Relaxed structures: MgZn7S4Se4

In MgZn7S4Se4, one Zn atom in 14 (site 2 of 7) was replaced by Cu or Hg. All runs used one cell of 32 atoms, in which the atoms and the lattice relaxed.

MgZn7S4Se4 (P1), relaxed in r2SCAN+D3(BJ)-ATM:
32
Lattice="-7.244 -1.9583 -0.0086 0 -7.8332 -0.0003 0.9344 1.9588 11.9996" pbc="T T T"
Se -3.171 -7.834 0.828
Se -3.171 -3.917 0.828
S -7.061 -7.833 1.308
S -7.061 -3.916 1.308
Zn -0.985 -3.916 1.936
Zn -0.985 0 1.936
Zn -5.004 -7.833 2.417
Zn -5.004 -3.917 2.417
Se -4.759 -5.875 3.82
Se -4.759 -1.958 3.82
Se -1.412 -3.916 4.361
Se -1.412 0.001 4.361
Zn -2.669 -5.874 5.053
Zn -2.669 -1.958 5.054
Mg -6.483 -5.875 5.643
Mg -6.483 -1.958 5.643
S -6.269 -7.833 7.019
S -6.269 -3.917 7.019
S -2.993 -5.874 7.394
S -2.993 -1.958 7.394
Zn -4.168 -3.916 8.058
Zn -4.168 0.001 8.058
Zn -0.879 -5.875 8.437
Zn -0.879 -1.958 8.437
Se -0.658 -3.917 9.848
Se -0.658 0 9.849
S -4.564 -3.916 10.369
S -4.565 0.001 10.37
Zn -5.729 -5.874 10.991
Zn -5.729 -1.958 10.991
Zn -2.494 -3.916 11.43
Zn -2.494 0 11.43

Cu substituting for Zn (site 2 of 7) in MgZn7S4Se4 (P1), 1 in 14, spin-polarized, relaxed in r2SCAN:
32
Lattice="-7.2663 -1.94 -0.0208 0.007 -7.7858 -0.0013 0.9554 1.9477 12.0891" pbc="T T T"
Se -3.164 -7.819 0.815
Se -3.159 -3.856 0.819
S -7.057 -7.781 1.295
S -7.056 -3.884 1.297
Zn -0.973 -3.892 1.943
Zn -0.984 -0.001 1.943
Zn -4.994 -7.782 2.413
Zn -4.997 -3.884 2.411
Se -4.754 -5.833 3.842
Se -4.759 -1.942 3.846
Se -1.391 -3.888 4.38
Se -1.398 0.004 4.379
Zn -2.658 -5.835 5.09
Zn -2.663 -1.943 5.091
Mg -6.492 -5.831 5.677
Mg -6.497 -1.944 5.671
S -6.287 -7.784 7.069
S -6.276 -3.884 7.078
S -2.983 -5.837 7.435
S -2.98 -1.938 7.436
Zn -4.163 -3.886 8.116
Zn -4.188 0.003 8.119
Zn -0.876 -5.861 8.51
Zn -0.872 -1.919 8.51
Se -0.644 -3.89 9.928
Se -0.695 0.002 9.984
S -4.555 -3.882 10.435
S -4.545 0.004 10.421
Zn -5.717 -5.852 11.049
Zn -5.748 -1.921 11.043
Zn -2.485 -3.889 11.505
Cu -2.549 -0.004 11.513

Cu substituting for Zn (site 2 of 7) in MgZn7S4Se4 (P1), 1 in 14, spin-polarized, relaxed in PBEsol:
32
Lattice="-7.2248 -1.9292 -0.0247 0.0048 -7.7344 -0.0008 0.9572 1.9342 12.0265" pbc="T T T"
Se -3.147 -7.778 0.803
Se -3.144 -3.821 0.806
S -7.02 -7.731 1.28
S -7.018 -3.861 1.281
Zn -0.972 -3.867 1.924
Zn -0.979 -0.001 1.925
Zn -4.969 -7.733 2.389
Zn -4.972 -3.861 2.388
Se -4.722 -5.797 3.811
Se -4.727 -1.931 3.815
Se -1.386 -3.863 4.348
Se -1.392 0.003 4.347
Zn -2.645 -5.797 5.065
Zn -2.649 -1.932 5.066
Mg -6.454 -5.794 5.648
Mg -6.459 -1.933 5.643
S -6.24 -7.735 7.048
S -6.228 -3.86 7.058
S -2.96 -5.801 7.395
S -2.956 -1.926 7.396
Zn -4.125 -3.862 8.079
Zn -4.151 0.001 8.083
Zn -0.869 -5.825 8.467
Zn -0.864 -1.903 8.468
Se -0.637 -3.865 9.881
Se -0.691 0.003 9.942
S -4.524 -3.859 10.381
S -4.506 0.001 10.372
Zn -5.679 -5.818 10.987
Zn -5.71 -1.909 10.978
Zn -2.47 -3.864 11.45
Cu -2.533 -0.003 11.446

Cu substituting for Zn (site 2 of 7) in MgZn7S4Se4 (P1), 1 in 14, spin-polarized, relaxed in r2SCAN+D3(BJ)-ATM:
32
Lattice="-7.2396 -1.9312 -0.0228 0.0074 -7.7523 -0.0013 0.9553 1.9392 12.0422" pbc="T T T"
Se -3.151 -7.786 0.812
Se -3.145 -3.838 0.815
S -7.03 -7.747 1.286
S -7.03 -3.867 1.289
Zn -0.968 -3.876 1.935
Zn -0.98 -0.001 1.935
Zn -4.976 -7.749 2.4
Zn -4.979 -3.867 2.399
Se -4.735 -5.808 3.826
Se -4.741 -1.933 3.831
Se -1.382 -3.87 4.362
Se -1.39 0.004 4.361
Zn -2.648 -5.809 5.069
Zn -2.653 -1.935 5.071
Mg -6.472 -1.935 5.648
Mg -6.466 -5.806 5.653
S -6.26 -7.751 7.041
S -6.249 -3.867 7.051
S -2.969 -5.812 7.405
S -2.966 -1.929 7.406
Zn -4.143 -3.869 8.085
Zn -4.169 0.003 8.086
Zn -0.872 -5.835 8.476
Zn -0.868 -1.91 8.476
Se -0.639 -3.873 9.89
Se -0.689 0.002 9.946
S -4.536 -3.865 10.394
S -4.526 0.005 10.38
Zn -5.695 -5.826 11.003
Zn -5.724 -1.912 10.997
Zn -2.474 -3.872 11.461
Cu -2.538 -0.004 11.466

Hg substituting for Zn (site 2 of 7) in MgZn7S4Se4 (P1), 1 in 14, relaxed in r2SCAN:
32
Lattice="-7.3171 -1.9788 -0.0125 -0.0007 -7.9124 -0.0016 0.9498 1.9806 12.1077" pbc="T T T"
Se -3.158 -7.789 0.944
Se -3.178 -4.075 0.937
S -7.088 -7.907 1.323
S -7.127 -3.96 1.315
Zn -0.958 -3.97 1.983
Zn -0.939 0.016 1.989
Zn -5.039 -7.893 2.473
Zn -5.066 -3.975 2.463
Se -4.806 -1.981 3.845
Se -4.81 -5.931 3.892
Se -1.434 -3.953 4.414
Se -1.424 -0.002 4.422
Zn -2.69 -5.934 5.107
Zn -2.703 -1.978 5.09
Mg -6.562 -5.926 5.686
Mg -6.54 -1.988 5.688
S -6.338 -7.905 7.029
S -6.321 -3.967 7.063
S -3.038 -1.978 7.449
S -3.018 -5.933 7.464
Zn -4.213 -3.962 8.125
Zn -4.232 0.007 8.087
Zn -0.868 -5.914 8.482
Zn -0.896 -2 8.464
Se -0.561 -0.013 9.809
Se -0.688 -3.945 9.92
S -4.761 0.013 10.377
S -4.6 -3.963 10.461
Zn -5.823 -5.911 11.081
Zn -5.782 -1.996 11.08
Zn -2.52 -3.956 11.522
Hg -2.521 0.012 11.537

Hg substituting for Zn (site 2 of 7) in MgZn7S4Se4 (P1), 1 in 14, relaxed in PBEsol:
32
Lattice="-7.2722 -1.9672 -0.0152 -0.0005 -7.8668 -0.0015 0.9484 1.969 12.0433" pbc="T T T"
Se -3.138 -7.743 0.936
Se -3.159 -4.053 0.929
S -7.047 -7.861 1.309
S -7.086 -3.938 1.302
Zn -0.949 -3.947 1.967
Zn -0.93 0.015 1.975
Zn -5.041 -3.952 2.443
Zn -5.013 -7.848 2.453
Se -4.775 -1.97 3.814
Se -4.778 -5.896 3.861
Se -1.431 -3.93 4.382
Se -1.421 -0.002 4.391
Zn -2.675 -5.899 5.081
Zn -2.689 -1.966 5.064
Mg -6.523 -5.891 5.657
Mg -6.5 -1.977 5.659
S -6.288 -7.86 7.005
S -6.272 -3.943 7.04
S -2.994 -5.899 7.423
S -3.015 -1.967 7.408
Zn -4.193 0.007 8.049
Zn -4.175 -3.939 8.085
Zn -0.861 -5.88 8.436
Zn -0.889 -1.988 8.418
Se -0.556 -0.012 9.76
Se -0.679 -3.923 9.867
S -4.722 0.013 10.324
S -4.57 -3.941 10.403
Zn -5.78 -5.877 11.018
Zn -5.74 -1.984 11.019
Zn -2.504 -3.934 11.456
Hg -2.5 0.011 11.479

Hg substituting for Zn (site 2 of 7) in MgZn7S4Se4 (P1), 1 in 14, relaxed in r2SCAN+D3(BJ)-ATM:
32
Lattice="-7.2889 -1.9706 -0.0145 -0.0008 -7.8797 -0.0017 0.9495 1.9726 12.0589" pbc="T T T"
Se -3.143 -7.756 0.94
Se -3.164 -4.058 0.933
S -7.06 -7.874 1.315
S -7.099 -3.944 1.307
Zn -0.952 -3.954 1.975
Zn -0.932 0.015 1.982
Zn -5.02 -7.86 2.461
Zn -5.047 -3.959 2.451
Se -4.787 -1.973 3.828
Se -4.791 -5.906 3.876
Se -1.426 -3.937 4.396
Se -1.416 -0.002 4.405
Zn -2.679 -5.909 5.086
Zn -2.693 -1.969 5.069
Mg -6.537 -5.901 5.661
Mg -6.514 -1.981 5.664
S -6.31 -7.872 6.998
S -6.292 -3.951 7.034
S -3.003 -5.909 7.434
S -3.025 -1.97 7.418
Zn -4.193 -3.946 8.092
Zn -4.212 0.007 8.053
Zn -0.863 -5.89 8.446
Zn -0.891 -1.992 8.427
Se -0.556 -0.013 9.769
Se -0.683 -3.929 9.879
S -4.743 0.014 10.332
S -4.58 -3.947 10.417
Zn -5.799 -5.885 11.034
Zn -5.758 -1.989 11.034
Zn -2.508 -3.94 11.474
Hg -2.513 0.013 11.489
